Relaxed structures: MoN

In MoN, every Mo atom was replaced by Zr, Nb, Hf or W. Each began in the structure of MoN, and the atoms and the lattice relaxed within its symmetry.

NbN (P63/mmc), relaxed in PBEsol (Quantum ESPRESSO):
{"group": "P6_3/mmc", "cell": {"a": 2.903, "c": 5.816}, "sites": [["N", "2d", "1/3", "2/3", 0.75], ["Nb", "2a", 0, 0, 0]]}

NbN (P63/mmc), held on the lattice of MoN, relaxed in PBEsol (Quantum ESPRESSO):
{"group": "P6_3/mmc", "cell": {"a": 2.826, "c": 5.643}, "sites": [["N", "2d", "1/3", "2/3", 0.75], ["Nb", "2a", 0, 0, 0]]}
